Relaxed structures: Rb2SnCl6

Films of Rb2SnCl6 with (111) faces were cut to different thicknesses. Each has the bulk's composition, and bare surfaces. The in-plane lattice was held at the bulk's, and all atoms relaxed.

The (111) surface of Rb2SnCl6 (Fm-3m), 5.8 Å film, relaxed in r2SCAN (VASP):
9
Lattice="7.1811 0 0 -3.5906 6.219 0 0 0 15.9125" pbc="T T F"
Cl -1.738 3.143 6.547
Cl 1.738 3.143 6.547
Cl 0 6.153 6.547
Rb 0 0 6.714
Sn 0 4.146 7.956
Rb 3.591 2.073 9.198
Cl 0 2.139 9.365
Cl -1.738 5.149 9.365
Cl 1.738 5.149 9.365

The (111) surface of Rb2SnCl6 (Fm-3m), 5.8 Å film, relaxed in PBEsol (GPAW):
9
Lattice="7.1189 0 0 -3.5595 6.1652 0 0 0 15.9125" pbc="T T F"
Cl -1.735 3.109 6.549
Cl 1.735 3.109 6.549
Cl 0 6.113 6.549
Rb 0 0 6.745
Sn 0 4.11 7.956
Rb 3.559 2.055 9.167
Cl 0 2.107 9.364
Cl -1.735 5.112 9.364
Cl 1.735 5.112 9.364

The (111) surface of Rb2SnCl6 (Fm-3m), 11.7 Å film, relaxed in r2SCAN (VASP):
18
Lattice="7.1811 0 0 -3.5906 6.219 0 0 0 21.7376" pbc="T T F"
Cl -1.75 3.135 6.517
Cl 1.75 3.135 6.517
Cl 0 6.167 6.517
Rb 0 0 6.702
Sn 0 4.146 7.881
Cl 0 2.161 9.338
Cl -1.719 5.138 9.338
Cl 1.719 5.138 9.338
Rb 3.591 2.073 9.408
Rb 0 4.146 12.33
Cl 1.872 1.081 12.4
Cl 5.309 1.081 12.4
Cl 3.591 4.058 12.4
Sn 3.591 2.073 13.857
Rb 0 0 15.035
Cl 3.591 0.052 15.221
Cl 1.84 3.084 15.221
Cl 5.341 3.084 15.221

The (111) surface of Rb2SnCl6 (Fm-3m), 11.7 Å film, relaxed in PBEsol (GPAW):
18
Lattice="7.1189 0 0 -3.5595 6.1652 0 0 0 21.7376" pbc="T T F"
Cl -1.749 3.1 6.543
Cl 1.749 3.1 6.543
Cl 0 6.13 6.543
Rb 0 0 6.755
Sn 0 4.11 7.901
Cl 0 2.131 9.359
Rb 3.559 2.055 9.415
Cl -1.714 5.1 9.359
Cl 1.714 5.1 9.359
Rb 0 4.11 12.323
Cl 1.845 1.065 12.378
Cl 5.274 1.065 12.378
Cl 3.559 4.035 12.378
Sn 3.559 2.055 13.836
Rb 0 0 14.982
Cl 3.559 0.035 15.195
Cl 1.81 3.065 15.195
Cl 5.309 3.065 15.195

The (111) surface of Rb2SnCl6 (Fm-3m), 17.5 Å film, relaxed in r2SCAN (VASP):
27
Lattice="7.1811 0 0 -3.5906 6.219 0 0 0 27.5626" pbc="T T F"
Cl -1.751 3.135 6.486
Cl 1.751 3.135 6.486
Cl 0 6.168 6.486
Rb 0 0 6.669
Sn 0 4.146 7.849
Cl 0 2.161 9.307
Cl -1.719 5.138 9.307
Cl 1.719 5.138 9.307
Rb 3.591 2.073 9.375
Rb 0 4.146 12.303
Cl 1.86 1.074 12.367
Cl 5.321 1.074 12.367
Cl 3.591 4.071 12.367
Sn 3.591 2.073 13.781
Cl 3.591 0.075 15.195
Cl 1.86 3.072 15.195
Cl 5.321 3.072 15.195
Rb 0 0 15.259
Rb 3.591 2.073 18.188
Cl 0 1.985 18.256
Cl -1.872 5.227 18.256
Cl 1.872 5.227 18.256
Sn 0 0 19.713
Rb 0 4.146 20.893
Cl 1.751 1.011 21.077
Cl 5.43 1.011 21.077
Cl 3.591 4.198 21.077

The (111) surface of Rb2SnCl6 (Fm-3m), 17.5 Å film, relaxed in PBEsol (GPAW):
27
Lattice="7.1189 0 0 -3.5595 6.1652 0 0 0 27.5626" pbc="T T F"
Cl -1.749 3.1 6.529
Cl 1.749 3.1 6.529
Cl 0 6.13 6.529
Rb 0 0 6.743
Sn 0 4.11 7.888
Cl 0 2.131 9.346
Cl -1.714 5.1 9.346
Cl 1.714 5.1 9.346
Rb 3.559 2.055 9.404
Rb 0 4.11 12.311
Cl 1.832 1.058 12.369
Cl 5.287 1.058 12.369
Cl 3.559 4.05 12.369
Sn 3.559 2.055 13.781
Cl 3.559 0.061 15.193
Cl 1.832 3.052 15.193
Cl 5.287 3.052 15.193
Rb 0 0 15.252
Cl 0 1.979 18.216
Rb 3.559 2.055 18.158
Cl -1.845 5.176 18.216
Cl 1.845 5.176 18.216
Sn 0 0 19.675
Rb 0 4.11 20.82
Cl 1.749 1.01 21.033
Cl 5.37 1.01 21.033
Cl 3.559 4.145 21.033
